Relaxed structures: GaAl5Sb6

One point defect at a time was put into GaAl5Sb6: Ga-on-Al antisite (site 3 of 5); Sb vacancy (site 6 of 6). The perfect cell has 24 atoms. Its lattice was held, and the atoms relaxed.

A neutral Ga-on-Al antisite (site 3 of 5) in GaAl5Sb6 (Pm), 24-atom cell, relaxed in PBEsol (VASP):
24
Lattice="7.5397 -4.3616 0.0077 -7.5397 -4.3616 -0.0077 -0.0108 4.3616 -10.6613" pbc="T T T"
Sb -1.267 -2.181 -9.787
Sb -5.041 -0.009 -9.787
Sb 2.498 0.009 -9.78
Sb -1.257 2.181 -9.785
Al -1.264 -2.181 -7.114
Al -5.036 -0.004 -7.116
Al 2.503 0.004 -7.108
Al -1.26 2.181 -7.116
Sb -2.519 -4.364 -6.226
Sb -6.291 -2.181 -6.218
Sb 1.251 -2.181 -6.219
Sb -2.519 0.002 -6.226
Al -2.515 -4.364 -3.551
Al 1.25 -6.542 -3.54
Al 5.024 -4.359 -3.543
Al 1.253 -2.181 -3.542
Sb -0.002 -4.361 -2.652
Sb -3.771 -2.181 -2.672
Sb 3.768 -2.181 -2.65
Sb -0.002 -0.001 -2.652
Ga 0 -4.361 0
Al -3.77 -2.181 -0.006
Ga 3.769 -2.181 0.003
Ga 0 0 0

A neutral Sb vacancy (site 6 of 6) in GaAl5Sb6 (Pm), 24-atom cell, relaxed in PBEsol (VASP):
23
Lattice="7.5397 -4.3616 0.0077 -7.5397 -4.3616 -0.0077 -0.0108 4.3616 -10.6613" pbc="T T T"
Al 3.743 -2.181 -10.616
Ga -7.427 -0.023 -10.568
Ga 0.112 0.023 -10.56
Sb -4.85 -0.178 -9.923
Sb 2.689 0.178 -9.915
Sb -1.24 -2.181 -9.827
Sb -1.244 2.181 -9.746
Al -4.974 -0.074 -7.195
Al 2.566 0.074 -7.188
Al 6.239 -2.181 -7.054
Al -1.41 -2.181 -7.041
Sb 1.235 -2.181 -6.434
Sb -6.302 -2.181 -6.22
Sb -2.568 -4.422 -6.004
Sb -2.568 0.06 -6.004
Al 0.764 -2.181 -3.788
Al -6.228 -2.181 -3.542
Al -2.678 -4.612 -3.213
Al 4.861 -4.111 -3.205
Sb -0.033 -4.415 -2.588
Sb -3.726 -2.181 -2.62
Sb -0.033 0.054 -2.588
Al 4.071 -2.181 -0.772
